Relaxed structures: Ba2HF3

In Ba2HF3, one F atom in 12 (site 3 of 3) was replaced by O, S or Se. All runs used one cell of 24 atoms, in which the atoms and the lattice relaxed.

O substituting for F (site 3 of 3) in Ba2HF3 (R3m), 1 in 12, spin-polarized, relaxed in PBEsol (Quantum ESPRESSO):
{"group": "R3m", "cell": {"a": 8.707, "c": 21.507}, "sites": [["Ba", "3a", 0, 0, 0.5009], ["Ba", "3a", 0, 0, 0.9986], ["Ba", "9b", 0.0022, 0.5011, 0.0002], ["Ba", "9b", 0.1704, 0.3409, 0.8338], ["F", "3a", 0, 0, 0.6286], ["F", "3a", 0, 0, 0.8728], ["F", "9b", 0.0008, 0.5004, 0.1229], ["F", "9b", 0.1687, 0.3374, 0.9596], ["F", "9b", 0.169, 0.338, 0.2106], ["H", "3a", 0, 0, 0.3759], ["H", "9b", 0.1679, 0.3358, 0.7079], ["O", "3a", 0, 0, 0.1181]]}

S substituting for F (site 3 of 3) in Ba2HF3 (R3m), 1 in 12, spin-polarized, relaxed in PBEsol (Quantum ESPRESSO):
{"group": "R3m", "cell": {"a": 8.802, "c": 22.126}, "sites": [["Ba", "3a", 0, 0, 0.0022], ["Ba", "3a", 0, 0, 0.4864], ["Ba", "9b", 0.0013, 0.5007, 0.5011], ["Ba", "9b", 0.0074, 0.5037, 0.0041], ["F", "3a", 0, 0, 0.1306], ["F", "3a", 0, 0, 0.3698], ["F", "9b", 0.1682, 0.3364, 0.9579], ["F", "9b", 0.1685, 0.3371, 0.4576], ["F", "9b", 0.1713, 0.3427, 0.7133], ["H", "3a", 0, 0, 0.8773], ["H", "9b", 0.1693, 0.3387, 0.2065], ["S", "3a", 0, 0, 0.6127]]}

Se substituting for F (site 3 of 3) in Ba2HF3 (R3m), 1 in 12, spin-polarized, relaxed in PBEsol (Quantum ESPRESSO):
{"group": "R3m", "cell": {"a": 8.823, "c": 22.384}, "sites": [["Ba", "3a", 0, 0, 0.5027], ["Ba", "3a", 0, 0, 0.983], ["Ba", "9b", 0.0005, 0.5003, 0.0013], ["Ba", "9b", 0.0103, 0.5051, 0.5054], ["F", "3a", 0, 0, 0.6307], ["F", "3a", 0, 0, 0.8688], ["F", "9b", 0.1683, 0.3365, 0.9569], ["F", "9b", 0.1687, 0.3375, 0.4589], ["F", "9b", 0.1717, 0.3435, 0.2142], ["H", "3a", 0, 0, 0.3777], ["H", "9b", 0.1691, 0.3382, 0.7055], ["Se", "3a", 0, 0, 0.1105]]}
